Relaxed structures: Ca5Ge3

One point defect at a time was put into Ca5Ge3: Ca vacancy (4-fold site); Ca vacancy (5-fold site); Ge interstitial. The perfect cell has 32 atoms. Its lattice was held, and the atoms relaxed.

A neutral Ca vacancy (4-fold site) in Ca5Ge3 (I4/mcm), 32-atom cell, relaxed in r2SCAN:
{"group": "C2/m", "cell": {"a": 10.879, "b": 14.8, "c": 10.879, "beta": 90.0}, "sites": [["Ca", "2b", 0, 0.5, 0], ["Ca", "2c", 0, 0, 0.5], ["Ca", "2d", 0, 0.5, 0.5], ["Ca", "8j", 0.0668, 0.1326, 0.2323], ["Ca", "8j", 0.0676, 0.3581, 0.7507], ["Ca", "8j", 0.2361, 0.1336, 0.9338], ["Ca", "8j", 0.2498, 0.1416, 0.5694], ["Ge", "4g", 0, 0.2617, 0], ["Ge", "4h", 0, 0.249, 0.5], ["Ge", "4i", 0.1338, 0.5, 0.2508], ["Ge", "4i", 0.1372, 0, 0.7422], ["Ge", "4i", 0.242, 0.5, 0.8624], ["Ge", "4i", 0.2495, 0, 0.3668]]}

A neutral Ca vacancy (4-fold site) in Ca5Ge3 (I4/mcm), 32-atom cell, relaxed in PBEsol:
{"group": "C2/m", "cell": {"a": 10.778, "b": 14.632, "c": 10.778, "beta": 90.0}, "sites": [["Ca", "2b", 0, 0.5, 0], ["Ca", "2c", 0, 0, 0.5], ["Ca", "2d", 0, 0.5, 0.5], ["Ca", "8j", 0.0686, 0.135, 0.2338], ["Ca", "8j", 0.07, 0.3567, 0.75], ["Ca", "8j", 0.2363, 0.1355, 0.9324], ["Ca", "8j", 0.2499, 0.3568, 0.4281], ["Ge", "4g", 0, 0.2632, 0], ["Ge", "4h", 0, 0.2483, 0.5], ["Ge", "4i", 0.133, 0.5, 0.2502], ["Ge", "4i", 0.1358, 0, 0.7432], ["Ge", "4i", 0.2428, 0.5, 0.8634], ["Ge", "4i", 0.2492, 0, 0.3679]]}

A neutral Ca vacancy (5-fold site) in Ca5Ge3 (I4/mcm), 32-atom cell, relaxed in r2SCAN:
31
Lattice="-3.8462 3.8462 -7.3999 3.8462 -3.8462 -7.3999 -7.6924 -7.6924 0" pbc="T T T"
Ca -4.017 -3.744 -14.429
Ca -5.26 -6.377 -12.743
Ca -2.397 -1.349 -12.721
Ge -7.684 -7.689 -11.097
Ge -3.718 -3.915 -11.125
Ca -5.259 -9.105 -9.557
Ca -5.294 -1.448 -9.573
Ca -2.438 -6.284 -9.453
Ca -6.193 -5.139 -9.465
Ca -2.476 1.371 -9.488
Ca -1.473 -2.521 -9.449
Ge -3.006 -8.602 -7.466
Ca -7.698 -7.683 -7.508
Ge -4.756 -6.852 -7.466
Ge -8.588 -4.742 -7.428
Ge -0.835 -4.682 -7.364
Ge -6.782 -2.936 -7.426
Ge 0.929 -2.917 -7.418
Ge -2.971 -0.924 -7.429
Ge -4.77 0.875 -7.429
Ca -3.744 -4.017 -7.029
Ca -5.175 -9.021 -5.359
Ca -5.23 -1.384 -5.357
Ca -2.48 1.366 -5.39
Ca -6.377 -5.26 -5.344
Ca -1.349 -2.397 -5.321
Ge -7.689 -7.684 -3.697
Ge -3.915 -3.718 -3.725
Ca -5.139 -6.193 -2.065
Ca -2.521 -1.473 -2.049
Ca -7.683 -7.698 -0.108

A neutral Ca vacancy (5-fold site) in Ca5Ge3 (I4/mcm), 32-atom cell, relaxed in PBEsol:
31
Lattice="-3.8106 3.8106 -7.3158 3.8106 -3.8106 -7.3158 -7.6212 -7.6212 0" pbc="T T T"
Ca -3.967 -3.72 -14.303
Ca -5.19 -6.329 -12.574
Ca -2.393 -1.325 -12.555
Ge -7.612 -7.619 -10.972
Ge -3.696 -3.874 -10.993
Ca -5.194 -9.005 -9.463
Ca -5.239 -1.428 -9.504
Ca -2.433 -6.244 -9.368
Ca -6.157 -5.092 -9.375
Ca -1.434 -2.497 -9.364
Ca -2.47 1.341 -9.397
Ge -2.97 -8.528 -7.367
Ca -7.628 -7.61 -7.401
Ge -4.718 -6.78 -7.367
Ge -8.512 -4.701 -7.349
Ge -0.835 -4.645 -7.282
Ge -6.708 -2.897 -7.343
Ge 0.931 -2.88 -7.333
Ge -2.944 -0.928 -7.345
Ge -4.739 0.867 -7.345
Ca -3.72 -3.967 -6.987
Ca -5.117 -8.927 -5.265
Ca -6.329 -5.19 -5.258
Ca -5.169 -1.359 -5.274
Ca -2.468 1.343 -5.304
Ca -1.325 -2.393 -5.24
Ge -7.619 -7.612 -3.656
Ge -3.874 -3.696 -3.677
Ca -5.092 -6.157 -2.059
Ca -2.497 -1.434 -2.048
Ca -7.61 -7.628 -0.085

A neutral Ge interstitial in Ca5Ge3 (I4/mcm), 32-atom cell, relaxed in r2SCAN:
33
Lattice="-3.8462 3.8462 -7.3999 3.8462 -3.8462 -7.3999 -7.6924 -7.6924 0" pbc="T T T"
Ca -7.575 -7.679 -14.274
Ca -5.141 -6.141 -12.787
Ca -2.58 -1.437 -12.785
Ge -7.664 -7.696 -11.095
Ge -4.04 -3.789 -11.117
Ca -2.817 -6.25 -9.558
Ca -1.332 -2.549 -9.6
Ca -6.387 -5.192 -9.485
Ca -5.117 -1.421 -9.508
Ca -2.404 1.347 -9.458
Ca -5.212 -9.013 -9.43
Ge -0.808 -4.773 -7.663
Ge -2.953 -8.548 -7.454
Ge -6.829 -2.92 -7.452
Ge -4.79 -6.751 -7.379
Ge -8.621 -4.75 -7.39
Ca -3.864 -3.796 -7.354
Ge -2.9 -0.938 -7.404
Ca -0.022 -0.005 -7.41
Ge -4.667 0.903 -7.395
Ge 0.895 -2.919 -7.307
Ca -2.408 -6.328 -5.451
Ca -5.45 -1.242 -5.505
Ca -6.377 -5.202 -5.365
Ca -5.243 -8.984 -5.323
Ca -1.429 -2.34 -5.186
Ca -2.478 1.186 -5.194
Ge -7.528 -7.611 -3.831
Ge -3.826 -3.946 -3.782
Ge -4.138 -1.515 -3.055
Ca -5.361 -6.413 -2.051
Ca -1.756 -1 -1.856
Ca -3.834 -3.763 -0.512

A neutral Ge interstitial in Ca5Ge3 (I4/mcm), 32-atom cell, relaxed in PBEsol:
33
Lattice="-3.8106 3.8106 -7.3158 3.8106 -3.8106 -7.3158 -7.6212 -7.6212 0" pbc="T T T"
Ca -7.506 -7.605 -14.139
Ca -5.09 -6.108 -12.62
Ca -2.551 -1.414 -12.619
Ge -7.591 -7.622 -10.974
Ge -3.97 -3.758 -10.981
Ca -2.812 -6.254 -9.469
Ca -1.307 -2.486 -9.489
Ca -6.339 -5.149 -9.4
Ca -5.068 -1.378 -9.419
Ca -2.386 1.325 -9.374
Ca -5.16 -8.935 -9.344
Ge -0.812 -4.728 -7.57
Ge -2.919 -8.478 -7.358
Ge -6.762 -2.891 -7.386
Ge -4.755 -6.687 -7.287
Ge -8.544 -4.714 -7.31
Ca -3.825 -3.771 -7.317
Ge -2.867 -0.935 -7.318
Ca -0.015 0.001 -7.303
Ge -4.623 0.898 -7.304
Ge 0.906 -2.885 -7.234
Ca -2.402 -6.269 -5.361
Ca -5.381 -1.251 -5.447
Ca -6.319 -5.129 -5.287
Ca -5.17 -8.898 -5.241
Ca -1.396 -2.356 -5.146
Ca -2.472 1.167 -5.112
Ge -7.465 -7.544 -3.804
Ge -3.816 -3.863 -3.716
Ge -4.15 -1.438 -2.978
Ca -5.298 -6.354 -2.054
Ca -1.74 -1.014 -1.856
Ca -3.805 -3.732 -0.466
